Relaxed structures: MgSiO3

One point defect at a time was put into MgSiO3: O vacancy (site 4 of 4); Mg-on-Si antisite (site 1 of 2). The perfect cell has 30 atoms. Its lattice was held, and the atoms relaxed.

A neutral O vacancy (site 4 of 4) in MgSiO3 (Imm2), 30-atom cell, relaxed in r2SCAN (VASP):
{"group": "Imm2", "cell": {"a": 8.384, "b": 10.547, "c": 5.82}, "sites": [["Mg", "4d", 0, 0.2751, 0.7088], ["Mg", "8e", 0.167, 0.2274, 0.204], ["O", "2b", 0, 0.5, 0.6886], ["O", "4c", 0.1653, 0, 0.7894], ["O", "4c", 0.1684, 0, 0.1899], ["O", "4d", 0, 0.1133, 0.4854], ["O", "4d", 0, 0.1649, 0.9933], ["O", "8e", 0.1641, 0.336, 0.4877], ["O", "8e", 0.1668, 0.3864, 0.9906], ["Si", "2a", 0, 0, 0.9833], ["Si", "2b", 0, 0.5, 0.0231], ["Si", "4c", 0.1635, 0.5, 0.482], ["Si", "4c", 0.166, 0, 0.4939]]}

A neutral O vacancy (site 4 of 4) in MgSiO3 (Imm2), 30-atom cell, relaxed in PBEsol (Quantum ESPRESSO):
{"group": "Imm2", "cell": {"a": 8.407, "b": 10.569, "c": 5.85}, "sites": [["Mg", "4d", 0, 0.2749, 0.0423], ["Mg", "8e", 0.1671, 0.2272, 0.5377], ["O", "2b", 0, 0.5, 0.0228], ["O", "4c", 0.1653, 0, 0.1229], ["O", "4c", 0.1685, 0, 0.523], ["O", "4d", 0, 0.1134, 0.8186], ["O", "4d", 0, 0.165, 0.3266], ["O", "8e", 0.1638, 0.3359, 0.8207], ["O", "8e", 0.1671, 0.3864, 0.324], ["Si", "2a", 0, 0, 0.3169], ["Si", "2b", 0, 0.5, 0.3558], ["Si", "4c", 0.1633, 0.5, 0.8149], ["Si", "4c", 0.166, 0, 0.8274]]}

A neutral Mg-on-Si antisite (site 1 of 2) in MgSiO3 (Imm2), 30-atom cell, spin-polarized, relaxed in r2SCAN (VASP):
{"group": "Imm2", "cell": {"a": 8.384, "b": 10.547, "c": 5.82}, "sites": [["Mg", "2b", 0, 0.5, 0.3128], ["Mg", "4d", 0, 0.2255, 0.0377], ["Mg", "8e", 0.1677, 0.2713, 0.5461], ["O", "2a", 0, 0, 0.0213], ["O", "2a", 0, 0, 0.6248], ["O", "4c", 0.1791, 0.5, 0.5305], ["O", "4c", 0.1831, 0.5, 0.1119], ["O", "4d", 0, 0.3142, 0.3293], ["O", "4d", 0, 0.3874, 0.8203], ["O", "8e", 0.1627, 0.1136, 0.3183], ["O", "8e", 0.1675, 0.166, 0.8281], ["Si", "2a", 0, 0, 0.3272], ["Si", "4c", 0.1676, 0, 0.8181], ["Si", "4c", 0.1687, 0.5, 0.8242]]}

A neutral Mg-on-Si antisite (site 1 of 2) in MgSiO3 (Imm2), 30-atom cell, spin-polarized, relaxed in PBEsol (Quantum ESPRESSO):
{"group": "Imm2", "cell": {"a": 8.407, "b": 10.569, "c": 5.85}, "sites": [["Mg", "2b", 0, 0.5, 0.9793], ["Mg", "4d", 0, 0.2263, 0.7061], ["Mg", "8e", 0.1675, 0.2709, 0.2117], ["O", "2a", 0, 0, 0.2911], ["O", "2a", 0, 0, 0.6876], ["O", "4c", 0.1793, 0.5, 0.197], ["O", "4c", 0.1834, 0.5, 0.7788], ["O", "4d", 0, 0.3143, 0.9973], ["O", "4d", 0, 0.3877, 0.4876], ["O", "8e", 0.1629, 0.1135, 0.9844], ["O", "8e", 0.167, 0.1661, 0.4946], ["Si", "2a", 0, 0, 0.9934], ["Si", "4c", 0.1674, 0, 0.4848], ["Si", "4c", 0.1694, 0.5, 0.4911]]}
